Relaxed structures: NaRhO2

In NaRhO2, every Rh atom was replaced by Co or In. Each began in the structure of NaRhO2, and the atoms and the lattice relaxed within its symmetry.

NaRhO2 (R-3m), relaxed in LDA (VASP):
{"group": "R-3m", "cell": {"a": 3.095, "c": 14.912}, "sites": [["Na", "3a", 0, 0, 0], ["O", "6c", 0, 0, 0.2329], ["Rh", "3b", 0, 0, 0.5]]}

NaInO2 (R-3m), relaxed in LDA (VASP):
{"group": "R-3m", "cell": {"a": 3.213, "c": 16.048}, "sites": [["In", "3b", 0, 0, 0.5], ["Na", "3a", 0, 0, 0], ["O", "6c", 0, 0, 0.2391]]}
